Relaxed structures: ZnAl2Te4

In ZnAl2Te4, one Zn atom in 5 was replaced by Fe, Cd or Hg. All runs used one cell of 35 atoms, in which the atoms and the lattice relaxed.

ZnAl2Te4 (I-4), relaxed in HSE06 (VASP):
{"group": "I-4", "cell": {"a": 6.037, "c": 11.867}, "sites": [["Al", "2b", 0, 0, 0.5], ["Al", "2d", 0, 0.5, 0.75], ["Te", "8g", 0.2356, 0.7421, 0.3675], ["Zn", "2a", 0, 0, 0]]}

Fe substituting for Zn in ZnAl2Te4 (I-4), 1 in 5, spin-polarized, relaxed in HSE06 (VASP):
{"group": "I-4", "cell": {"a": 13.532, "c": 11.846}, "sites": [["Al", "2b", 0, 0, 0.5], ["Al", "2d", 0, 0.5, 0.75], ["Al", "8g", 0.0999, 0.2005, 0.2503], ["Al", "8g", 0.1002, 0.6985, 0.9993], ["Fe", "2a", 0, 0, 0], ["Te", "8g", 0.043, 0.8502, 0.6328], ["Te", "8g", 0.0488, 0.3571, 0.368], ["Te", "8g", 0.0504, 0.343, 0.8671], ["Te", "8g", 0.0568, 0.8482, 0.1314], ["Te", "8g", 0.2426, 0.2498, 0.6331], ["Zn", "8g", 0.1007, 0.7006, 0.5004]]}

Fe substituting for Zn in ZnAl2Te4 (I-4), 1 in 5, spin-polarized, relaxed in PBEsol (VASP):
{"group": "I-4", "cell": {"a": 13.338, "c": 11.751}, "sites": [["Al", "2b", 0, 0, 0.5], ["Al", "2d", 0, 0.5, 0.75], ["Al", "8g", 0.0998, 0.1994, 0.2499], ["Al", "8g", 0.1007, 0.6992, 0.9995], ["Fe", "2a", 0, 0, 0], ["Te", "8g", 0.0385, 0.8469, 0.6348], ["Te", "8g", 0.0463, 0.3604, 0.3652], ["Te", "8g", 0.0532, 0.3393, 0.8657], ["Te", "8g", 0.0588, 0.8549, 0.1296], ["Te", "8g", 0.2387, 0.2463, 0.6357], ["Zn", "8g", 0.1002, 0.7005, 0.5]]}

Fe substituting for Zn in ZnAl2Te4 (I-4), 1 in 5, spin-polarized, relaxed in r2SCAN (VASP):
{"group": "I-4", "cell": {"a": 13.539, "c": 11.861}, "sites": [["Al", "2b", 0, 0, 0.5], ["Al", "2d", 0, 0.5, 0.75], ["Al", "8g", 0.0999, 0.2001, 0.2498], ["Al", "8g", 0.1005, 0.6985, 0.9993], ["Fe", "2a", 0, 0, 0], ["Te", "8g", 0.043, 0.8495, 0.6324], ["Te", "8g", 0.0482, 0.3565, 0.3681], ["Te", "8g", 0.051, 0.3433, 0.8679], ["Te", "8g", 0.0559, 0.8501, 0.1288], ["Te", "8g", 0.2426, 0.2488, 0.6328], ["Zn", "8g", 0.1005, 0.7006, 0.5002]]}

Cd substituting for Zn in ZnAl2Te4 (I-4), 1 in 5, relaxed in HSE06 (VASP):
{"group": "I-4", "cell": {"a": 13.576, "c": 11.876}, "sites": [["Al", "2b", 0, 0, 0.5], ["Al", "2d", 0, 0.5, 0.75], ["Al", "8g", 0.0989, 0.6979, 0.9997], ["Al", "8g", 0.0994, 0.2021, 0.2515], ["Cd", "2a", 0, 0, 0], ["Te", "8g", 0.0444, 0.8509, 0.6326], ["Te", "8g", 0.0479, 0.3574, 0.3699], ["Te", "8g", 0.0506, 0.343, 0.8666], ["Te", "8g", 0.061, 0.8427, 0.1394], ["Te", "8g", 0.2442, 0.2514, 0.6313], ["Zn", "8g", 0.1014, 0.7009, 0.5011]]}

Cd substituting for Zn in ZnAl2Te4 (I-4), 1 in 5, relaxed in PBEsol (VASP):
{"group": "I-4", "cell": {"a": 13.407, "c": 11.801}, "sites": [["Al", "2b", 0, 0, 0.5], ["Al", "2d", 0, 0.5, 0.75], ["Al", "8g", 0.0986, 0.6981, 0], ["Al", "8g", 0.0996, 0.2019, 0.2516], ["Cd", "2a", 0, 0, 0], ["Te", "8g", 0.0408, 0.8479, 0.6344], ["Te", "8g", 0.0451, 0.3609, 0.3679], ["Te", "8g", 0.0535, 0.3395, 0.8647], ["Te", "8g", 0.0646, 0.8453, 0.1419], ["Te", "8g", 0.2407, 0.2488, 0.6327], ["Zn", "8g", 0.1012, 0.7008, 0.5011]]}

Cd substituting for Zn in ZnAl2Te4 (I-4), 1 in 5, relaxed in r2SCAN (VASP):
{"group": "I-4", "cell": {"a": 13.589, "c": 11.91}, "sites": [["Al", "2b", 0, 0, 0.5], ["Al", "2d", 0, 0.5, 0.75], ["Al", "8g", 0.0989, 0.6978, 0.9997], ["Al", "8g", 0.0995, 0.2021, 0.2516], ["Cd", "2a", 0, 0, 0], ["Te", "8g", 0.0448, 0.8502, 0.6319], ["Te", "8g", 0.0472, 0.3571, 0.3705], ["Te", "8g", 0.0513, 0.3433, 0.8671], ["Te", "8g", 0.0608, 0.8428, 0.1392], ["Te", "8g", 0.2446, 0.2509, 0.6306], ["Zn", "8g", 0.1015, 0.7007, 0.501]]}

Hg substituting for Zn in ZnAl2Te4 (I-4), 1 in 5, relaxed in HSE06 (VASP):
{"group": "I-4", "cell": {"a": 13.569, "c": 11.877}, "sites": [["Al", "2b", 0, 0, 0.5], ["Al", "2d", 0, 0.5, 0.75], ["Al", "8g", 0.0989, 0.698, 0.9998], ["Al", "8g", 0.0991, 0.2018, 0.2513], ["Hg", "2a", 0, 0, 0], ["Te", "8g", 0.0442, 0.8508, 0.6327], ["Te", "8g", 0.0479, 0.3574, 0.3698], ["Te", "8g", 0.0506, 0.3429, 0.8666], ["Te", "8g", 0.0617, 0.843, 0.1398], ["Te", "8g", 0.2445, 0.2514, 0.6312], ["Zn", "8g", 0.1013, 0.7008, 0.5012]]}

Hg substituting for Zn in ZnAl2Te4 (I-4), 1 in 5, relaxed in PBEsol (VASP):
{"group": "I-4", "cell": {"a": 13.405, "c": 11.799}, "sites": [["Al", "2b", 0, 0, 0.5], ["Al", "2d", 0, 0.5, 0.75], ["Al", "8g", 0.0986, 0.6981, 0.0001], ["Al", "8g", 0.0991, 0.2018, 0.2515], ["Hg", "2a", 0, 0, 0], ["Te", "8g", 0.0408, 0.848, 0.6345], ["Te", "8g", 0.045, 0.3609, 0.368], ["Te", "8g", 0.0534, 0.3394, 0.8646], ["Te", "8g", 0.0657, 0.8453, 0.1426], ["Te", "8g", 0.2412, 0.2488, 0.6326], ["Zn", "8g", 0.1012, 0.7007, 0.5014]]}

Hg substituting for Zn in ZnAl2Te4 (I-4), 1 in 5, relaxed in r2SCAN (VASP):
{"group": "I-4", "cell": {"a": 13.585, "c": 11.91}, "sites": [["Al", "2b", 0, 0, 0.5], ["Al", "2d", 0, 0.5, 0.75], ["Al", "8g", 0.0988, 0.6979, 0.9999], ["Al", "8g", 0.0991, 0.2019, 0.2515], ["Hg", "2a", 0, 0, 0], ["Te", "8g", 0.0447, 0.8502, 0.6319], ["Te", "8g", 0.0471, 0.3571, 0.3705], ["Te", "8g", 0.0513, 0.3432, 0.8671], ["Te", "8g", 0.0618, 0.8428, 0.14], ["Te", "8g", 0.245, 0.251, 0.6305], ["Zn", "8g", 0.1015, 0.7007, 0.5011]]}
